Relaxed structures: NiCuAl2

In NiCuAl2, every Ni atom was replaced by Ru, Rh or Ir. Each began in the structure of NiCuAl2, and the atoms and the lattice relaxed within its symmetry.

IrCuAl2 (P4/mmm), held on the lattice of NiCuAl2, relaxed in PBE (GPAW):
{"group": "P4/mmm", "cell": {"a": 2.917, "c": 5.978}, "sites": [["Al", "2h", 0.5, 0.5, 0.2561], ["Cu", "1b", 0, 0, 0.5], ["Ir", "1a", 0, 0, 0]]}
